Relaxed structures: HfZr4O10

Biaxial strain was applied to HfZr4O10 in the (001) plane. Positive strain is tensile. The atoms and the rest of the lattice relaxed, so that the only stress is the imposed one.

HfZr4O10 (I4/mmm), -0.75% biaxial strain in the (001) plane, relaxed in PBEsol (VASP):
{"group": "I4/mmm", "cell": {"a": 3.549, "c": 25.366}, "sites": [["Hf", "2b", 0, 0, 0.5], ["O", "4d", 0, 0.5, 0.25], ["O", "8g", 0, 0.5, 0.0494], ["O", "8g", 0, 0.5, 0.1497], ["Zr", "4e", 0, 0, 0.0996], ["Zr", "4e", 0, 0, 0.3001]]}

HfZr4O10 (I4/mmm), -1.5% biaxial strain in the (001) plane, relaxed in PBEsol (VASP):
{"group": "I4/mmm", "cell": {"a": 3.523, "c": 25.445}, "sites": [["Hf", "2b", 0, 0, 0.5], ["O", "4d", 0, 0.5, 0.25], ["O", "8g", 0, 0.5, 0.0494], ["O", "8g", 0, 0.5, 0.1497], ["Zr", "4e", 0, 0, 0.0996], ["Zr", "4e", 0, 0, 0.3001]]}

HfZr4O10 (I4/mmm), -2.25% biaxial strain in the (001) plane, relaxed in PBEsol (VASP):
{"group": "I4/mmm", "cell": {"a": 3.496, "c": 25.527}, "sites": [["Hf", "2b", 0, 0, 0.5], ["O", "4d", 0, 0.5, 0.25], ["O", "8g", 0, 0.5, 0.0493], ["O", "8g", 0, 0.5, 0.1497], ["Zr", "4e", 0, 0, 0.0996], ["Zr", "4e", 0, 0, 0.3001]]}

HfZr4O10 (I4/mmm), -2.25% biaxial strain in the (001) plane, other dimensions held, relaxed in PBEsol (VASP):
{"group": "I4/mmm", "cell": {"a": 3.496, "c": 25.29}, "sites": [["Hf", "2b", 0, 0, 0.5], ["O", "4d", 0, 0.5, 0.25], ["O", "8g", 0, 0.5, 0.0494], ["O", "8g", 0, 0.5, 0.1497], ["Zr", "4e", 0, 0, 0.0996], ["Zr", "4e", 0, 0, 0.3001]]}
